Computed properties of Na3Au2Br (P4/mmm)

This crystal was built from Cs3Au2Br (P4/mmm) by replacing Cs by Na.

Structure relaxed by r2SCAN in the program VASP. Relaxed separately: PBEsol (VASP) and the machine-learned potential MACE-MPA-0.

Computing times, on virtual CPUs of a shared Intel Xeon server
Method | k-points | One run
r2SCAN (VASP) | 10×10×3 | not given
r2SCAN (GPAW) | 10×10×3 | 57 s on 8 CPUs
PBEsol (VASP) | 10×10×3 | not given
HSE12 (VASP) | 5×5×2 | not given
HSE06 (VASP) | 10×10×4 | not given
MACE-MPA-0 | n/a | under 1 s on 1 CPU
One run is the wall time to compute the 6-atom cell from scratch, at fixed geometry with those k-points, plus any analysis of its bands, orbitals and charges, which differs between methods. HSE06 (VASP) takes its exact exchange from every second k-point along each axis.

A machine-learned potential finds that this structure, once disturbed, distorts and gains at least 15 meV per atom. The formation energy's elemental references include the Br2 molecule. The density of states is a broadened average over interpolated bands, and can be 20% or more from the value at the Fermi level itself.

Tetragonal, P4/mmm (No. 123), with a = 3.557 Å, c = 10.633 Å
Br 1d (1/2, 1/2, 1/2)
Na 1a (0, 0, 0), 2g (0, 0, 0.3314)
Au 2h (1/2, 1/2, 0.1514)

Formation energy (eV/atom): r2SCAN gives −0.744, PBEsol gives −0.573, MACE-MPA-0 gives −0.687
Volume per atom (Å³): r2SCAN gives 22.42, PBEsol gives 21.90, MACE-MPA-0 gives 23.41
Bulk modulus (GPa): PBEsol gives 29, MACE-MPA-0 gives 23
Density of states at E_F (states/eV per atom): r2SCAN gives 0.09, PBEsol gives 0.12
Shear modulus (GPa): PBEsol gives 12, MACE-MPA-0 gives 11
Debye temperature from elasticity (K): PBEsol gives 156, MACE-MPA-0 gives 155
Highest phonon at Γ (cm⁻¹): PBEsol gives 200, MACE-MPA-0 gives 182

It has no band gap in r2SCAN, and the states at the Fermi level are mainly Au s and Au p. It has none in HSE06 either.

At 0 K, PBEsol finds no imaginary vibration at the zone centre, though MACE-MPA-0 finds it unstable, with imaginary vibration in a supercell of 24 atoms (down to 26i cm⁻¹).